Relaxed structures: YZrZn6

In YZrZn6, a fraction x of the Zr atoms was replaced by Hf. Every composition used one cell of 16 atoms with 2 of these sites, and the atoms and the lattice relaxed.

YZrZn6 (P-6m2), relaxed in PBEsol (VASP):
{"group": "P-6m2", "cell": {"a": 5.96, "c": 4.327}, "sites": [["Y", "1a", 0, 0, 0], ["Zn", "3j", 0.5096, 0.0192, 0], ["Zn", "3k", 0.3649, 0.1825, 0.5], ["Zr", "1d", "1/3", "2/3", 0.5]]}

YZrZn6 (P-6m2), relaxed in r2SCAN-L (VASP):
{"group": "P-6m2", "cell": {"a": 6.012, "c": 4.371}, "sites": [["Y", "1a", 0, 0, 0], ["Zn", "3j", 0.5089, 0.0177, 0], ["Zn", "3k", 0.3649, 0.1824, 0.5], ["Zr", "1d", "1/3", "2/3", 0.5]]}

Y2HfZrZn12 (P-6m2), relaxed in PBEsol (VASP):
{"group": "P-6m2", "cell": {"a": 5.946, "c": 8.644}, "sites": [["Hf", "1a", 0, 0, 0], ["Y", "2i", "2/3", "1/3", 0.2511], ["Zn", "3j", 0.0305, 0.5152, 0], ["Zn", "3k", 0.0331, 0.5165, 0.5], ["Zn", "6n", 0.1755, 0.3511, 0.2485], ["Zr", "1b", 0, 0, 0.5]]}

Y2HfZrZn12 (P-6m2), relaxed in r2SCAN-L (VASP):
{"group": "P-6m2", "cell": {"a": 5.998, "c": 8.721}, "sites": [["Hf", "1a", 0, 0, 0], ["Y", "2i", "2/3", "1/3", 0.2509], ["Zn", "3j", 0.0307, 0.5153, 0], ["Zn", "3k", 0.0326, 0.5163, 0.5], ["Zn", "6n", 0.1754, 0.3507, 0.2487], ["Zr", "1b", 0, 0, 0.5]]}

YHfZn6 (P-6m2), relaxed in r2SCAN (VASP):
{"group": "P-6m2", "cell": {"a": 5.985, "c": 4.335}, "sites": [["Hf", "1d", "1/3", "2/3", 0.5], ["Y", "1a", 0, 0, 0], ["Zn", "3j", 0.5081, 0.0162, 0], ["Zn", "3k", 0.3676, 0.1838, 0.5]]}

YHfZn6 (P-6m2), relaxed in PBEsol (VASP):
{"group": "P-6m2", "cell": {"a": 5.932, "c": 4.318}, "sites": [["Hf", "1d", "1/3", "2/3", 0.5], ["Y", "1a", 0, 0, 0], ["Zn", "3j", 0.508, 0.0161, 0], ["Zn", "3k", 0.3653, 0.1826, 0.5]]}

YHfZn6 (P-6m2), relaxed in r2SCAN-L (VASP):
{"group": "P-6m2", "cell": {"a": 5.982, "c": 4.355}, "sites": [["Hf", "1d", "1/3", "2/3", 0.5], ["Y", "1a", 0, 0, 0], ["Zn", "3j", 0.5079, 0.0158, 0], ["Zn", "3k", 0.3653, 0.1826, 0.5]]}
